Relaxed structures: C2H6N4O2

In C2H6N4O2, every O atom was replaced by S or Se. Each began in the structure of C2H6N4O2, and the atoms and the lattice relaxed within its symmetry.

C2H6N4O2 (P21/c), relaxed in HSE06+D3 (VASP):
{"group": "P2_1/c", "cell": {"a": 5.284, "b": 3.847, "c": 12.14, "beta": 110.41}, "sites": [["C", "4e", 0.111, 0.5978, 0.9867], ["H", "4e", 0.0602, 0.5648, 0.1855], ["H", "4e", 0.3735, 0.5763, 0.3934], ["H", "4e", 0.4126, 0.5734, 0.827], ["N", "4e", 0.0961, 0.5654, 0.8763], ["N", "4e", 0.2702, 0.7445, 0.8324], ["O", "4e", 0.2837, 0.7298, 0.5627]]}

C2H6N4O2 (P21/c), relaxed in rVV10 (our DFT code):
{"group": "P2_1/c", "cell": {"a": 5.379, "b": 3.78, "c": 12.247, "beta": 111.04}, "sites": [["C", "4e", 0.111, 0.5976, 0.9872], ["H", "4e", 0.059, 0.5751, 0.1863], ["H", "4e", 0.3808, 0.5832, 0.396], ["H", "4e", 0.4125, 0.5585, 0.8275], ["N", "4e", 0.0991, 0.5545, 0.877], ["N", "4e", 0.2735, 0.7383, 0.833], ["O", "4e", 0.2831, 0.7214, 0.5633]]}

C2H6N4O2 (P21/c), relaxed in r2SCAN+D3(BJ) (our DFT code):
{"group": "P2_1/c", "cell": {"a": 5.351, "b": 3.74, "c": 12.149, "beta": 110.41}, "sites": [["C", "4e", 0.1108, 0.5975, 0.9867], ["H", "4e", 0.0578, 0.5769, 0.1856], ["H", "4e", 0.3776, 0.5853, 0.3953], ["H", "4e", 0.411, 0.5575, 0.8265], ["N", "4e", 0.0991, 0.5526, 0.8767], ["N", "4e", 0.2725, 0.7367, 0.8324], ["O", "4e", 0.2805, 0.7204, 0.5613]]}

C2H6N4O2 (P21/c), relaxed in r2SCAN+rVV10 (our DFT code):
{"group": "P2_1/c", "cell": {"a": 5.345, "b": 3.679, "c": 12.123, "beta": 109.69}, "sites": [["C", "4e", 0.111, 0.5976, 0.9861], ["H", "4e", 0.0582, 0.5782, 0.1857], ["H", "4e", 0.3817, 0.5869, 0.3942], ["H", "4e", 0.4111, 0.5503, 0.8239], ["N", "4e", 0.0998, 0.5508, 0.876], ["N", "4e", 0.2747, 0.7352, 0.831], ["O", "4e", 0.2807, 0.7179, 0.56]]}

C2H6N4S2 (P21/c), relaxed in HSE06+D3 (VASP):
{"group": "P2_1/c", "cell": {"a": 6.173, "b": 4.551, "c": 11.964, "beta": 117.02}, "sites": [["C", "4e", 0.1104, 0.5823, 0.0061], ["H", "4e", 0.301, 0.1033, 0.6792], ["H", "4e", 0.3441, 0.0446, 0.3358], ["H", "4e", 0.4982, 0.6734, 0.5783], ["N", "4e", 0.3046, 0.5365, 0.1127], ["N", "4e", 0.4813, 0.1891, 0.3503], ["S", "4e", 0.1074, 0.6942, 0.3943]]}

C2H6N4S2 (P21/c), relaxed in rVV10 (our DFT code):
{"group": "P2_1/c", "cell": {"a": 6.173, "b": 4.512, "c": 11.916, "beta": 116.68}, "sites": [["C", "4e", 0.1101, 0.583, 0.0056], ["H", "4e", 0.3073, 0.1055, 0.6817], ["H", "4e", 0.3373, 0.0456, 0.3336], ["H", "4e", 0.4952, 0.1706, 0.9236], ["N", "4e", 0.3077, 0.5356, 0.1128], ["N", "4e", 0.4765, 0.1937, 0.3502], ["S", "4e", 0.1074, 0.6863, 0.3918]]}

C2H6N4S2 (P21/c), relaxed in r2SCAN+D3(BJ) (our DFT code):
{"group": "P2_1/c", "cell": {"a": 6.085, "b": 4.56, "c": 11.814, "beta": 116.0}, "sites": [["C", "4e", 0.11, 0.5839, 0.0054], ["H", "4e", 0.3021, 0.1004, 0.6796], ["H", "4e", 0.3389, 0.0534, 0.332], ["H", "4e", 0.4971, 0.173, 0.9245], ["N", "4e", 0.3057, 0.5393, 0.1122], ["N", "4e", 0.4803, 0.1966, 0.3508], ["S", "4e", 0.1076, 0.6887, 0.3923]]}

C2H6N4S2 (P21/c), relaxed in r2SCAN+rVV10 (our DFT code):
{"group": "P2_1/c", "cell": {"a": 6.089, "b": 4.548, "c": 11.731, "beta": 115.79}, "sites": [["C", "4e", 0.1097, 0.5839, 0.0052], ["H", "4e", 0.3022, 0.1035, 0.6798], ["H", "4e", 0.3395, 0.0501, 0.3325], ["H", "4e", 0.4969, 0.1747, 0.9255], ["N", "4e", 0.3055, 0.5374, 0.1119], ["N", "4e", 0.4806, 0.1944, 0.3513], ["S", "4e", 0.1068, 0.6861, 0.3916]]}

C2H6N4Se2 (P21/c), relaxed in rVV10 (our DFT code):
{"group": "P2_1/c", "cell": {"a": 6.313, "b": 4.69, "c": 12.059, "beta": 116.66}, "sites": [["C", "4e", 0.1069, 0.5794, 0.0064], ["H", "4e", 0.3008, 0.1023, 0.6789], ["H", "4e", 0.3509, 0.0483, 0.3287], ["H", "4e", 0.4963, 0.6844, 0.5757], ["N", "4e", 0.3004, 0.5369, 0.1118], ["N", "4e", 0.4898, 0.1902, 0.3509], ["Se", "4e", 0.1049, 0.6735, 0.3831]]}

C2H6N4Se2 (P21/c), relaxed in r2SCAN+rVV10 (our DFT code):
{"group": "P2_1/c", "cell": {"a": 6.224, "b": 4.731, "c": 11.813, "beta": 115.65}, "sites": [["C", "4e", 0.1064, 0.5803, 0.0056], ["H", "4e", 0.2951, 0.101, 0.6771], ["H", "4e", 0.3539, 0.0508, 0.3282], ["H", "4e", 0.4951, 0.6891, 0.5739], ["N", "4e", 0.298, 0.538, 0.1108], ["N", "4e", 0.4937, 0.1892, 0.3521], ["Se", "4e", 0.1038, 0.6751, 0.3828]]}
